Relaxed structures: HfPtS2Se2

In HfPtS2Se2, every Hf atom was replaced by Zr or Nb. Each began in the structure of HfPtS2Se2, and the atoms and the lattice relaxed within its symmetry.

HfPtS2Se2 (P3m1), relaxed in LDA (Quantum ESPRESSO):
{"group": "P3m1", "cell": {"a": 3.608, "c": 10.78}, "sites": [["Hf", "1a", 0, 0, 0.0039], ["Pt", "1a", 0, 0, 0.5068], ["S", "1b", "1/3", "2/3", 0.1348], ["S", "1b", "1/3", "2/3", 0.6158], ["Se", "1c", "2/3", "1/3", 0.3849], ["Se", "1c", "2/3", "1/3", 0.8539]]}

HfPtS2Se2 (P3m1), relaxed in r2SCAN+rVV10 (VASP):
{"group": "P3m1", "cell": {"a": 3.652, "c": 11.446}, "sites": [["Hf", "1a", 0, 0, 0.0043], ["Pt", "1a", 0, 0, 0.5053], ["S", "1b", "1/3", "2/3", 0.1274], ["S", "1b", "1/3", "2/3", 0.6098], ["Se", "1c", "2/3", "1/3", 0.3896], ["Se", "1c", "2/3", "1/3", 0.8634]]}

ZrPtS2Se2 (P3m1), relaxed in r2SCAN+D3(BJ) (VASP):
{"group": "P3m1", "cell": {"a": 3.668, "c": 11.305}, "sites": [["Pt", "1a", 0, 0, 0.5052], ["S", "1b", "1/3", "2/3", 0.131], ["S", "1b", "1/3", "2/3", 0.6098], ["Se", "1c", "2/3", "1/3", 0.3894], ["Se", "1c", "2/3", "1/3", 0.8599], ["Zr", "1a", 0, 0, 0.0047]]}

ZrPtS2Se2 (P3m1), relaxed in LDA (SIESTA):
{"group": "P3m1", "cell": {"a": 3.617, "c": 10.682}, "sites": [["Pt", "1a", 0, 0, 0.5095], ["S", "1b", "1/3", "2/3", 0.1374], ["S", "1b", "1/3", "2/3", 0.6188], ["Se", "1c", "2/3", "1/3", 0.3829], ["Se", "1c", "2/3", "1/3", 0.8482], ["Zr", "1a", 0, 0, 0.0032]]}

NbPtS2Se2 (P3m1), relaxed in r2SCAN+D3(BJ) (VASP):
{"group": "P3m1", "cell": {"a": 3.533, "c": 11.431}, "sites": [["Nb", "1a", 0, 0, 0.0052], ["Pt", "1a", 0, 0, 0.5047], ["S", "1b", "1/3", "2/3", 0.1311], ["S", "1b", "1/3", "2/3", 0.6142], ["Se", "1c", "2/3", "1/3", 0.3829], ["Se", "1c", "2/3", "1/3", 0.862]]}

NbPtS2Se2 (P3m1), relaxed in rev-vdW-DF2 (VASP):
{"group": "P3m1", "cell": {"a": 3.539, "c": 11.316}, "sites": [["Nb", "1a", 0, 0, 0.005], ["Pt", "1a", 0, 0, 0.5055], ["S", "1b", "1/3", "2/3", 0.1335], ["S", "1b", "1/3", "2/3", 0.6173], ["Se", "1c", "2/3", "1/3", 0.3802], ["Se", "1c", "2/3", "1/3", 0.8585]]}

NbPtS2Se2 (P3m1), relaxed in LDA (Quantum ESPRESSO):
{"group": "P3m1", "cell": {"a": 3.494, "c": 10.775}, "sites": [["Nb", "1a", 0, 0, 0.0044], ["Pt", "1a", 0, 0, 0.5064], ["S", "1b", "1/3", "2/3", 0.1382], ["S", "1b", "1/3", "2/3", 0.6212], ["Se", "1c", "2/3", "1/3", 0.3773], ["Se", "1c", "2/3", "1/3", 0.8524]]}

NbPtS2Se2 (P3m1), relaxed in r2SCAN+rVV10 (VASP):
{"group": "P3m1", "cell": {"a": 3.543, "c": 11.522}, "sites": [["Nb", "1a", 0, 0, 0.0052], ["Pt", "1a", 0, 0, 0.5046], ["S", "1b", "1/3", "2/3", 0.1313], ["S", "1b", "1/3", "2/3", 0.6131], ["Se", "1c", "2/3", "1/3", 0.3838], ["Se", "1c", "2/3", "1/3", 0.862]]}
